Relaxed structures: LiH2N

In LiH2N, every Li atom was replaced by Na, K or Ag. Each began in the structure of LiH2N, and the atoms and the lattice relaxed within its symmetry.

LiH2N (P42/ncm), relaxed in optB88-vdW (SIESTA):
{"group": "P4_2/ncm", "origin": 2, "cell": {"a": 3.678, "c": 8.578}, "sites": [["H", "8i", 0.0974, 0.0974, 0.798], ["Li", "4a", 0.25, 0.75, 0], ["N", "4e", 0.25, 0.25, 0.3787]]}

NaH2N (P42/ncm), relaxed in PBE+D3(BJ) (VASP):
{"group": "P4_2/ncm", "origin": 2, "cell": {"a": 4.311, "c": 7.928}, "sites": [["H", "8i", 0.1188, 0.1188, 0.7702], ["N", "4e", 0.25, 0.25, 0.3528], ["Na", "4a", 0.25, 0.75, 0]]}

NaH2N (P42/ncm), relaxed in optB88-vdW (SIESTA):
{"group": "P4_2/ncm", "origin": 2, "cell": {"a": 4.348, "c": 8.001}, "sites": [["H", "8i", 0.1184, 0.1184, 0.7713], ["N", "4e", 0.25, 0.25, 0.3558], ["Na", "4a", 0.25, 0.75, 0]]}

KH2N (P42/ncm), relaxed in PBE+D3(BJ) (VASP):
{"group": "P4_2/ncm", "origin": 2, "cell": {"a": 4.956, "c": 8.134}, "sites": [["H", "8i", 0.1349, 0.1349, 0.753], ["K", "4a", 0.25, 0.75, 0], ["N", "4e", 0.25, 0.25, 0.332]]}

KH2N (P42/ncm), relaxed in optB88-vdW (SIESTA):
{"group": "P4_2/ncm", "origin": 2, "cell": {"a": 4.963, "c": 8.03}, "sites": [["H", "8i", 0.1332, 0.1332, 0.7486], ["K", "4a", 0.25, 0.75, 0], ["N", "4e", 0.25, 0.25, 0.331]]}

AgH2N (P42/ncm), unstable to distortion according to a learned potential, relaxed in optB88-vdW (SIESTA):
{"group": "P4_2/ncm", "origin": 2, "cell": {"a": 4.059, "c": 9.102}, "sites": [["Ag", "4a", 0.25, 0.75, 0], ["H", "8i", 0.1054, 0.1054, 0.7626], ["N", "4e", 0.25, 0.25, 0.3341]]}
